Relaxed structures: AlAs

A uniaxial stress strained AlAs along [111]. Positive strain is tensile. The atoms and the rest of the lattice relaxed, so that the only stress is the imposed one.

AlAs (F-43m), -1% uniaxial strain along [111], relaxed in PBE (VASP):
{"group": "R3m", "cell": {"a": 4.062, "c": 9.829}, "sites": [["Al", "3a", 0, 0, 0.9994], ["As", "3a", 0, 0, 0.2506]]}

AlAs (F-43m), -2% uniaxial strain along [111], relaxed in PBE (VASP):
{"group": "R3m", "cell": {"a": 4.07, "c": 9.73}, "sites": [["Al", "3a", 0, 0, 0.9988], ["As", "3a", 0, 0, 0.2512]]}

AlAs (F-43m), -3% uniaxial strain along [111], relaxed in PBE (VASP):
{"group": "R3m", "cell": {"a": 4.079, "c": 9.631}, "sites": [["Al", "3a", 0, 0, 0.9981], ["As", "3a", 0, 0, 0.2519]]}

AlAs (F-43m), -3% uniaxial strain along [111], other dimensions held, relaxed in PBE (VASP):
{"group": "R3m", "cell": {"a": 4.053, "c": 9.631}, "sites": [["Al", "3a", 0, 0, 0.9984], ["As", "3a", 0, 0, 0.2516]]}
